Crystal record: Nb5Al3 (I4/mcm)

The starting structure is a calculated one, made by putting other elements into a structure from the Materials Project or the Crystallography Open Database and relaxing it with the learned potential PET-OMat.

Our DFT code relaxed the cell in r2SCAN, with our DFT code's soft PAW datasets, plane waves to 500 eV, Gaussian smearing of 0.1 eV. That geometry also served for the hybrid HSE06 (our DFT code). A copy was also relaxed with PBEsol (our DFT code) and the machine-learned potential PET-OMAD-S.

Computing times, on virtual CPUs of a shared AMD EPYC server
Method | k-points | One run
r2SCAN (our DFT code) | 7×7×7 | 87 s on 1 CPU
r2SCAN (VASP) | 7×7×7 | not given
PBEsol (our DFT code) | 7×7×7 | 60 s on 1 CPU
OFR2 (VASP) | 7×7×7 | not given
r2SCAN+D3(BJ)-ATM (our DFT code) | 7×7×7 | 66 s on 1 CPU
HSE06 (our DFT code) | 7×7×7 | 86 s on 16 CPUs
PET-OMAD-S | n/a | under 1 s on 1 CPU
One run is the wall time to compute the 16-atom cell from scratch, at fixed geometry with those k-points, plus any analysis of its bands, orbitals and charges, which differs between methods.

HSE06 tends to make a metal's bands too wide and its moments too large, so a GGA is often nearer to measurement. The density of states is a broadened average over interpolated bands, and can be 20% or more from the value at the Fermi level itself.

The crystal is tetragonal, I4/mcm (No. 140), with a = 10.421 Å, c = 5.070 Å. Its sites are Al 4a (0, 0, 1/4), 8h (0.3341, 0.1659, 0); Nb 4b (0, 1/2, 1/4), 16k (0.0753, 0.2214, 0).

Property | Method and value
Formation energy (eV/atom) | r2SCAN gives −0.317, PBEsol gives −0.248, PET-OMAD-S gives −0.230
Volume per atom (Å³) | r2SCAN gives 17.21, PBEsol gives 16.86, PET-OMAD-S gives 16.90
Bulk modulus (GPa) | PET-OMAD-S gives 143
Density of states within 0.4 eV of E_F (states/eV per atom) | r2SCAN gives 0.68, HSE06 gives 0.52, PBEsol gives 0.76

It has no band gap in r2SCAN, and the states at the Fermi level are mainly Nb d. It has none in HSE06 either.

At 0 K, PBEsol finds a vibration that is very soft or unstable.